Pd4GeSi (P-6m2)

Pd4GeSi was built from Pt4GeSi (P-6m2; itself made from Co2Ge by substitution) by replacing Pt by Pd.

The geometry is from PBEsol (Quantum ESPRESSO, 45 Ry cutoff) under symmetry constraints. Values from the machine-learned potential SevenNet-0 and PBE (VASP) follow a separate relaxation.

Computing times, on virtual CPUs of a shared server
Method | k-points | One run
PBEsol (Quantum ESPRESSO) | 10×10×6 | 97 s on 2 CPUs
PBE (VASP) | 10×10×6 | not given
r2SCAN (VASP) | 10×10×6 | not given
SevenNet-0 | n/a | under 1 s on 1 CPU
One run is the wall time to compute the 6-atom cell from scratch, at fixed geometry with those k-points, plus any analysis of its bands, orbitals and charges, which differs between methods.

A machine-learned potential finds that this structure, once disturbed, distorts and gains at least 143 meV per atom. The density of states is a broadened average over interpolated bands, and can be 20% or more from the value at the Fermi level itself.

The crystal is hexagonal (P-6m2). Its primitive cell in extended XYZ format, in Å:
6
Lattice="4.2101 0 0 -2.1051 3.6461 0 0 0 5.565" pbc="T T T"
Si 0 2.431 2.782
Ge 0 0 0
Pd 0 2.431 0
Pd 2.105 1.215 1.41
Pd 2.105 1.215 4.155
Pd 0 0 2.782

Property | Method and value
Formation energy (eV/atom) | PBEsol gives −0.502, SevenNet-0 gives −0.506, PBE gives −0.441
Volume per atom (Å³) | PBEsol gives 14.24, SevenNet-0 gives 14.84, PBE gives 14.89
Density of states at E_F (states/eV per atom) | PBEsol gives 0.47, PBE gives 0.50

It has no band gap in PBEsol.

At 0 K, SevenNet-0 finds it unstable against strain.